Trigonal Zr4CuAu3AlGa3 from first principles

This crystal was built from ZrAuGa (F-43m) by replacing 25% of the Ga by Al in an ordered pattern, then replacing 25% of the Au by Cu in an ordered pattern.

The geometry is from r2SCAN (our DFT code, 500 eV cutoff) under symmetry constraints. Values from PBEsol (our DFT code) and the machine-learned potential MACE-MPA-0 follow a separate relaxation.

Computing times, on virtual CPUs of a shared Intel Xeon server
Method | k-points | One run
r2SCAN (our DFT code) | 5×5×5 | 2.8 min on 1 CPU
PBEsol (our DFT code) | 5×5×5 | 78 s on 1 CPU
r2SCAN+SOC (our DFT code) | 5×5×5 | 1.8 min on 4 CPUs
HSE06 (VASP) | 3×3×3 | not given
MACE-MPA-0 | n/a | under 1 s on 1 CPU
One run is the wall time to compute the 12-atom cell from scratch, at fixed geometry with those k-points, plus any analysis of its bands, orbitals and charges, which differs between methods.

data_Zr4CuAu3AlGa3
_symmetry_space_group_name_H-M 'R3m'
_symmetry_Int_Tables_number 160
_cell_length_a 8.769
_cell_length_b 8.769
_cell_length_c 10.742
_cell_angle_alpha 90
_cell_angle_beta 90
_cell_angle_gamma 120
loop_
_atom_site_label
_atom_site_fract_x
_atom_site_fract_y
_atom_site_fract_z
Al1 0 0 0.4987
Ga1 0.3271 0.1636 0.168
Zr1 0 0 0.0075
Zr2 0.1611 0.3222 0.3304
Cu1 0 0 0.251
Au1 0.0023 0.5011 0.2493

Property | Method and value
Band gap (eV) | r2SCAN gives 0.24, PBEsol gives 0.04
Formation energy (eV/atom) | r2SCAN gives −0.593, PBEsol gives −0.533, MACE-MPA-0 gives −0.430
Volume per atom (Å³) | r2SCAN gives 19.87, PBEsol gives 19.48, MACE-MPA-0 gives 20.34
Bulk modulus (GPa) | r2SCAN gives 126, PBEsol gives 127, MACE-MPA-0 gives 105
Shear modulus (GPa) | r2SCAN gives 58, PBEsol gives 55, MACE-MPA-0 gives 37
Debye temperature from elasticity (K) | r2SCAN gives 316, PBEsol gives 307, MACE-MPA-0 gives 255

The r2SCAN gap is so narrow that the bands may be crossed or inverted.

At 0 K, PBEsol finds no imaginary vibration at the zone centre. Its r2SCAN energy of mixing from Zr4Au4AlGa3 and Zr4Cu4AlGa3 in the P-43m structure is +10 meV/atom.